Relaxed structures: MgHg4S5

In MgHg4S5, one Hg atom in 12 (site 1 of 4) was replaced by In or Sb. All runs used one cell of 30 atoms, in which the atoms and the lattice relaxed.

MgHg4S5 (Cm), relaxed in PBE (VASP):
{"group": "Cm", "cell": {"a": 7.284, "b": 4.205, "c": 17.279, "beta": 98.12}, "sites": [["Hg", "2a", 0.1022, 0.5, 0.8073], ["Hg", "2a", 0.201, 0, 0.6022], ["Hg", "2a", 0.2992, 0.5, 0.3979], ["Hg", "2a", 0.3981, 0, 0.194], ["Mg", "2a", 0.4996, 0.5, 0.9981], ["S", "2a", 0.0476, 0, 0.1424], ["S", "2a", 0.1533, 0.5, 0.9594], ["S", "2a", 0.2509, 0, 0.7537], ["S", "2a", 0.3499, 0.5, 0.5495], ["S", "2a", 0.4483, 0, 0.3456]]}

In substituting for Hg (site 1 of 4) in MgHg4S5 (Cm), 1 in 12, relaxed in PBE (VASP):
30
Lattice="-6.3257 -3.6521 0.0029 6.3236 -3.6485 -0.0014 2.1027 1.214 17.1547" pbc="T T T"
Mg -2.105 -3.663 0.078
Mg 2.118 -3.643 0.076
Mg 6.315 -3.639 0.075
S 0.01 -4.86 0.694
S -2.106 -1.226 0.687
S 2.102 -1.209 0.685
Hg -0.001 -4.867 3.345
Hg -2.112 -1.223 3.332
Hg 2.101 -1.216 3.33
S -4.216 -2.437 4.221
S -0.002 -2.432 4.22
S 4.212 -2.435 4.209
Hg -4.201 -2.445 6.822
Hg -0.002 -2.414 6.82
Hg 4.196 -2.444 6.808
S -2.094 -3.661 7.725
S 2.094 -3.657 7.725
S 6.322 -3.63 7.722
Hg -2.139 -3.642 10.284
Hg 2.124 -3.64 10.285
Hg -0.007 -0.03 10.283
S -2.112 -1.221 11.231
S 2.103 -1.218 11.23
S -0.005 -4.869 11.319
In -0.008 -4.871 13.826
Hg 4.206 -4.87 13.778
Hg 2.1 -1.222 13.778
S 2.044 -6.054 14.72
S -0.006 -2.502 14.72
S 4.266 -2.403 14.718

Sb substituting for Hg (site 1 of 4) in MgHg4S5 (Cm), 1 in 12, relaxed in PBE (VASP):
30
Lattice="-6.2858 -3.6291 0.2166 6.3018 -3.6569 -0.1083 1.652 0.9538 17.2238" pbc="T T T"
Mg 6.038 -3.765 -0.065
Mg -2.316 -3.813 0.151
Mg 1.854 -3.793 0.259
S 1.854 -1.314 0.674
S -2.301 -1.375 0.782
S -0.24 -5.002 0.856
Hg 1.928 -1.264 3.312
Hg -2.22 -1.336 3.42
Hg -0.162 -4.957 3.486
S 4.033 -2.535 4.161
S 1.98 -6.143 4.321
S -0.118 -2.509 4.321
Hg 4.155 -2.464 6.739
Hg -0.098 -2.452 6.93
Hg -4.262 -2.497 7.038
S 2.06 -3.674 7.703
S 6.232 -3.682 7.709
S -2.147 -3.687 7.926
Hg 2.316 -3.527 10.205
Hg 6.387 -3.59 10.287
Hg -1.99 -3.598 10.504
S 4.243 -4.832 11.328
S 0.214 -4.74 11.328
S 2.149 -1.205 11.328
Sb -0.677 -5.254 13.789
Hg 3.649 -5.089 13.835
Hg 1.629 -1.591 13.835
S 1.417 -6.308 14.817
S -0.542 -2.914 14.817
S 3.556 -2.811 15.052
